Monoclinic AlWMo2 from first principles

This crystal was derived from TaWMo2 (P2/m; itself made from W by substitution) by replacing Ta by Al.

How was it computed?
We optimised the atoms and lattice with plane-wave r2SCAN in VASP, keeping the symmetry. For comparison we relaxed it with PBEsol (VASP), the machine-learned potential PET-OMAD-S and PW91 (GPAW).

Computing times, on virtual CPUs of a shared server
Method | k-points | One run
r2SCAN (VASP) | 13×8×7 | not given
r2SCAN (GPAW) | 13×8×7 | 2.3 min on 8 CPUs
PBEsol (VASP) | 13×8×7 | not given
PW91 (GPAW) | 13×8×7 | 2.7 min on 2 CPUs
MS2 (GPAW) | 13×8×7 | 3.9 min on 4 CPUs
PET-OMAD-S | n/a | under 1 s on 1 CPU
One run is the wall time to compute the 4-atom cell from scratch, at fixed geometry with those k-points, plus any analysis of its bands, orbitals and charges, which differs between methods.

The density of states is a broadened average over interpolated bands, and can be 20% or more from the value at the Fermi level itself. The Fermi velocity is from interpolated bands, which at times puts it 10 to 20% too low.

Where are the atoms?
The crystal is monoclinic (P2/m). Its primitive cell in POSCAR format:
AlWMo2
1.0
2.712 0 -0.0399
0 4.3958 0
-0.979 0 5.2219
Mo Al W
2 1 1
Direct
0.7844 0 0.7558
0.2156 0 0.2442
0.5 0.5 0
0 0.5 0.5

What is known of its stability?
At 0 K, PBEsol finds no imaginary vibration at the zone centre.

What does the calculation predict?
Property | Method and value
Formation energy (eV/atom) | r2SCAN gives −0.041, PBEsol gives −0.017, PET-OMAD-S gives −0.040, PW91 gives −0.026
Volume per atom (Å³) | r2SCAN gives 15.52, PBEsol gives 15.26, PET-OMAD-S gives 15.17, PW91 gives 15.67
Bulk modulus (GPa) | PBEsol gives 242, PET-OMAD-S gives 231
Density of states at E_F (states/eV per atom) | r2SCAN gives 0.64, PBEsol gives 0.70, PW91 gives 0.71
Shear modulus (GPa) | PBEsol gives 96, PET-OMAD-S gives 96
Debye temperature from elasticity (K) | PBEsol gives 398, PET-OMAD-S gives 397
Highest phonon at Γ (cm⁻¹) | PBEsol gives 339, PET-OMAD-S gives 341
Mean Fermi velocity (10⁵ m/s) | r2SCAN gives 4.3, PBEsol gives 4.1, PW91 gives 4.0

It has no band gap in r2SCAN, and the states at the Fermi level are mainly Mo d and W d.